Relaxed structures: PdCoO2

Films of PdCoO2 with (11-20) faces were cut to different thicknesses. Each has the bulk's composition, and bare surfaces. Indices refer to the conventional cell of the ordered crystal (R-3m). The in-plane lattice was held at the bulk's, and all atoms relaxed.

The (11-20) surface of PdCoO2 (R-3m), 4.3 Å film, relaxed in PBE (VASP):
12
Lattice="6.1737 0 0 -1.3263 4.7755 0 0 0 15.8614" pbc="T T F"
O 3.633 1.748 6.53
O 1.214 3.027 6.53
Co 3.087 0 6.625
Pd -0.663 2.388 6.626
Pd 0 0 7.931
O 1.878 0.602 7.931
Co 2.424 2.388 7.931
O 2.969 4.174 7.931
Co 3.087 0 9.237
Pd -0.663 2.388 9.235
O 3.633 1.748 9.332
O 1.214 3.027 9.332

The (11-20) surface of PdCoO2 (R-3m), 5.7 Å film, relaxed in PBE (VASP):
16
Lattice="6.1737 0 0 -1.3263 4.7755 0 0 0 17.2921" pbc="T T F"
O 3.626 1.76 6.517
O 1.221 3.015 6.517
Co 3.087 0 6.609
Pd -0.663 2.388 6.66
Pd 0 0 7.881
O 1.916 0.569 7.931
Co 2.424 2.388 7.854
O 2.931 4.206 7.931
Co 3.087 0 9.438
O 3.594 1.819 9.361
Pd -0.663 2.388 9.411
O 1.253 2.957 9.361
Pd 0 0 10.632
Co 2.424 2.388 10.683
O 1.884 0.627 10.775
O 2.963 4.148 10.775

The (11-20) surface of PdCoO2 (R-3m), 7.2 Å film, relaxed in PBE (VASP):
20
Lattice="6.1737 0 0 -1.3263 4.7755 0 0 0 18.7228" pbc="T T F"
O 3.627 1.766 6.52
O 1.22 3.009 6.52
Co 3.087 0 6.598
Pd -0.663 2.388 6.674
Pd 0 0 7.917
O 1.92 0.565 7.932
Co 2.424 2.388 7.87
O 2.927 4.211 7.932
Co 3.087 0 9.361
O 3.571 1.844 9.361
Pd -0.663 2.388 9.361
O 1.276 2.932 9.361
Pd 0 0 10.806
O 1.92 0.565 10.791
O 2.927 4.211 10.791
Co 2.424 2.388 10.853
Pd -0.663 2.388 12.049
Co 3.087 0 12.124
O 3.627 1.766 12.203
O 1.22 3.009 12.203

The (11-20) surface of PdCoO2 (R-3m), 8.6 Å film, relaxed in PBE (VASP):
24
Lattice="6.1737 0 0 -1.3263 4.7755 0 0 0 20.1535" pbc="T T F"
O 3.625 1.764 6.514
O 1.222 3.011 6.514
Co 3.087 0 6.6
Pd -0.663 2.388 6.684
Pd 0 0 7.927
O 1.919 0.565 7.933
Co 2.424 2.388 7.859
O 2.928 4.211 7.933
Co 3.087 0 9.373
O 3.571 1.846 9.359
Pd -0.663 2.388 9.395
O 1.277 2.93 9.359
Pd 0 0 10.758
O 1.94 0.542 10.794
Co 2.424 2.388 10.78
O 2.908 4.233 10.794
O 3.591 1.823 12.22
Pd -0.663 2.388 12.226
O 1.256 2.952 12.22
Co 3.087 0 12.295
Pd 0 0 13.469
O 1.885 0.623 13.639
Co 2.424 2.388 13.554
O 2.962 4.152 13.639
